Relaxed structures: Ga5AlN6

In Ga5AlN6, one N atom in 24 (site 2 of 4) was replaced by C, P or As. All runs used one cell of 48 atoms, in which the atoms and the lattice relaxed.

C substituting for N (site 2 of 4) in Ga5AlN6 (R3), 1 in 24, spin-polarized, relaxed in r2SCAN (VASP):
{"group": "R3", "cell": {"a": 11.0, "c": 15.548}, "sites": [["Al", "3a", 0, 0, 0.3342], ["Al", "9b", 0.167, 0.8325, 0.6667], ["C", "3a", 0, 0, 0.8746], ["Ga", "3a", 0, 0, 0.6683], ["Ga", "3a", 0, 0, 0.9998], ["Ga", "9b", 0, 0.8337, 0.5001], ["Ga", "9b", 0.0001, 0.8318, 0.832], ["Ga", "9b", 0.0002, 0.8342, 0.1672], ["Ga", "9b", 0.0004, 0.4997, 0.9996], ["Ga", "9b", 0.0008, 0.5008, 0.6681], ["Ga", "9b", 0.0017, 0.3349, 0.5], ["N", "3a", 0, 0, 0.2119], ["N", "3a", 0, 0, 0.5423], ["N", "9b", 0.0004, 0.338, 0.3738], ["N", "9b", 0.0004, 0.8378, 0.374], ["N", "9b", 0.0009, 0.5008, 0.2107], ["N", "9b", 0.0038, 0.8314, 0.7056], ["N", "9b", 0.1658, 0.3334, 0.2071], ["N", "9b", 0.1664, 0.671, 0.7089], ["N", "9b", 0.167, 0.8326, 0.8758]]}

C substituting for N (site 2 of 4) in Ga5AlN6 (R3), 1 in 24, spin-polarized, relaxed in PBEsol (VASP):
{"group": "R3", "cell": {"a": 10.984, "c": 15.522}, "sites": [["Al", "3a", 0, 0, 0.3342], ["Al", "9b", 0.167, 0.8326, 0.6667], ["C", "3a", 0, 0, 0.8743], ["Ga", "3a", 0, 0, 0.6682], ["Ga", "3a", 0, 0, 0.9993], ["Ga", "9b", 0, 0.8326, 0.8324], ["Ga", "9b", 0.0003, 0.4998, 0.9998], ["Ga", "9b", 0.0003, 0.8343, 0.1672], ["Ga", "9b", 0.0007, 0.5007, 0.6678], ["Ga", "9b", 0.0016, 0.3348, 0.5], ["Ga", "9b", 0.1664, 0.1663, 0.5001], ["N", "3a", 0, 0, 0.2115], ["N", "3a", 0, 0, 0.5422], ["N", "9b", 0, 0.4992, 0.874], ["N", "9b", 0.0003, 0.3372, 0.3739], ["N", "9b", 0.0003, 0.837, 0.3741], ["N", "9b", 0.0013, 0.501, 0.2104], ["N", "9b", 0.0033, 0.8315, 0.7059], ["N", "9b", 0.1663, 0.6703, 0.709], ["N", "9b", 0.167, 0.8323, 0.8756]]}

P substituting for N (site 2 of 4) in Ga5AlN6 (R3), 1 in 24, relaxed in r2SCAN (VASP):
{"group": "R3", "cell": {"a": 11.087, "c": 15.63}, "sites": [["Al", "3a", 0, 0, 0.3344], ["Al", "9b", 0.1668, 0.8318, 0.6652], ["Ga", "3a", 0, 0, 0.0149], ["Ga", "3a", 0, 0, 0.6696], ["Ga", "9b", 0.0003, 0.8121, 0.8275], ["Ga", "9b", 0.0005, 0.5007, 0.6686], ["Ga", "9b", 0.0005, 0.331, 0.8329], ["Ga", "9b", 0.0018, 0.4994, 0.9987], ["Ga", "9b", 0.0028, 0.8362, 0.1696], ["Ga", "9b", 0.1647, 0.1622, 0.5005], ["N", "3a", 0, 0, 0.2121], ["N", "3a", 0, 0, 0.5435], ["N", "9b", 0.0001, 0.3388, 0.3731], ["N", "9b", 0.0004, 0.8383, 0.374], ["N", "9b", 0.0032, 0.8284, 0.7029], ["N", "9b", 0.0065, 0.5038, 0.2096], ["N", "9b", 0.1641, 0.6709, 0.7114], ["N", "9b", 0.1643, 0.3339, 0.2068], ["N", "9b", 0.1693, 0.8296, 0.8765], ["P", "3a", 0, 0, 0.8732]]}

P substituting for N (site 2 of 4) in Ga5AlN6 (R3), 1 in 24, relaxed in PBEsol (VASP):
{"group": "R3", "cell": {"a": 11.068, "c": 15.612}, "sites": [["Al", "3a", 0, 0, 0.3344], ["Al", "9b", 0.167, 0.8318, 0.6651], ["Ga", "3a", 0, 0, 0.0154], ["Ga", "3a", 0, 0, 0.6697], ["Ga", "9b", 0.0002, 0.8119, 0.8273], ["Ga", "9b", 0.0005, 0.5007, 0.6684], ["Ga", "9b", 0.0006, 0.3311, 0.8327], ["Ga", "9b", 0.0018, 0.4994, 0.9987], ["Ga", "9b", 0.003, 0.8362, 0.1698], ["Ga", "9b", 0.1647, 0.1621, 0.5005], ["N", "3a", 0, 0, 0.2118], ["N", "3a", 0, 0, 0.5435], ["N", "9b", 0.0003, 0.8375, 0.3742], ["N", "9b", 0.0028, 0.8286, 0.703], ["N", "9b", 0.0048, 0.3334, 0.7066], ["N", "9b", 0.0065, 0.5038, 0.2092], ["N", "9b", 0.164, 0.6703, 0.7117], ["N", "9b", 0.1642, 0.3339, 0.207], ["N", "9b", 0.1693, 0.8296, 0.8764], ["P", "3a", 0, 0, 0.8735]]}

As substituting for N (site 2 of 4) in Ga5AlN6 (R3), 1 in 24, relaxed in r2SCAN (VASP):
{"group": "R3", "cell": {"a": 11.107, "c": 15.66}, "sites": [["Al", "3a", 0, 0, 0.3345], ["Al", "9b", 0.1669, 0.8315, 0.6648], ["As", "3a", 0, 0, 0.8734], ["Ga", "3a", 0, 0, 0.0183], ["Ga", "3a", 0, 0, 0.6698], ["Ga", "9b", 0.0002, 0.8079, 0.8262], ["Ga", "9b", 0.0006, 0.5009, 0.6687], ["Ga", "9b", 0.0007, 0.3307, 0.8327], ["Ga", "9b", 0.0022, 0.4992, 0.9985], ["Ga", "9b", 0.0034, 0.8366, 0.1703], ["Ga", "9b", 0.1644, 0.1613, 0.5005], ["N", "3a", 0, 0, 0.2123], ["N", "3a", 0, 0, 0.5437], ["N", "9b", 0.0003, 0.8384, 0.3741], ["N", "9b", 0.0031, 0.8276, 0.7021], ["N", "9b", 0.0057, 0.3334, 0.7063], ["N", "9b", 0.0078, 0.5045, 0.2093], ["N", "9b", 0.1635, 0.6709, 0.7123], ["N", "9b", 0.1639, 0.334, 0.2068], ["N", "9b", 0.1697, 0.8289, 0.8767]]}

As substituting for N (site 2 of 4) in Ga5AlN6 (R3), 1 in 24, relaxed in PBEsol (VASP):
{"group": "R3", "cell": {"a": 11.087, "c": 15.641}, "sites": [["Al", "3a", 0, 0, 0.3346], ["Al", "9b", 0.1671, 0.8314, 0.6646], ["As", "3a", 0, 0, 0.8737], ["Ga", "3a", 0, 0, 0.0189], ["Ga", "3a", 0, 0, 0.6701], ["Ga", "9b", 0.0003, 0.8075, 0.8259], ["Ga", "9b", 0.0006, 0.5008, 0.6686], ["Ga", "9b", 0.0008, 0.3307, 0.8325], ["Ga", "9b", 0.0021, 0.4992, 0.9985], ["Ga", "9b", 0.0038, 0.8367, 0.1704], ["Ga", "9b", 0.1644, 0.1611, 0.5006], ["N", "3a", 0, 0, 0.212], ["N", "3a", 0, 0, 0.5439], ["N", "9b", 0.0002, 0.8377, 0.3742], ["N", "9b", 0.0027, 0.8277, 0.7021], ["N", "9b", 0.0052, 0.3335, 0.7064], ["N", "9b", 0.0078, 0.5045, 0.2088], ["N", "9b", 0.1633, 0.6702, 0.7126], ["N", "9b", 0.1637, 0.3341, 0.207], ["N", "9b", 0.1698, 0.8288, 0.8766]]}
